Relaxed structures: Sr6N2BiSb

In Sr6N2BiSb, every Sb atom was replaced by P or As. Each began in the structure of Sr6N2BiSb, and the atoms and the lattice relaxed within its symmetry.

Sr6N2BiSb (Fm-3m), relaxed in PBEsol+D3(BJ) (GPAW):
{"group": "Fm-3m", "cell": {"a": 10.176}, "sites": [["Bi", "4a", 0, 0, 0], ["N", "8c", 0.25, 0.25, 0.25], ["Sb", "4b", 0, 0, 0.5], ["Sr", "24d", 0, 0.25, 0.25]]}

Sr6N2BiP (Fm-3m), unstable to distortion according to a learned potential, relaxed in PBEsol+D3(BJ) (GPAW):
{"group": "Fm-3m", "cell": {"a": 10.065}, "sites": [["Bi", "4a", 0, 0, 0], ["N", "8c", 0.25, 0.25, 0.25], ["P", "4b", 0, 0, 0.5], ["Sr", "24d", 0, 0.25, 0.25]]}

Sr6N2BiAs (Fm-3m), relaxed in PBEsol+D3(BJ) (GPAW):
{"group": "Fm-3m", "cell": {"a": 10.096}, "sites": [["As", "4b", 0, 0, 0.5], ["Bi", "4a", 0, 0, 0], ["N", "8c", 0.25, 0.25, 0.25], ["Sr", "24d", 0, 0.25, 0.25]]}

Sr6N2BiAs (Fm-3m), held on the lattice of Sr6N2BiSb, relaxed in PBE (VASP):
{"group": "Fm-3m", "cell": {"a": 10.472}, "sites": [["As", "4b", 0, 0, 0.5], ["Bi", "4a", 0, 0, 0], ["N", "8c", 0.25, 0.25, 0.25], ["Sr", "24d", 0, 0.25, 0.25]]}

Sr6N2BiAs (Fm-3m), held on the lattice of Sr6N2BiSb, relaxed in PBEsol+D3(BJ) (GPAW):
{"group": "Fm-3m", "cell": {"a": 10.177}, "sites": [["As", "4b", 0, 0, 0.5], ["Bi", "4a", 0, 0, 0], ["N", "8c", 0.25, 0.25, 0.25], ["Sr", "24d", 0, 0.25, 0.25]]}
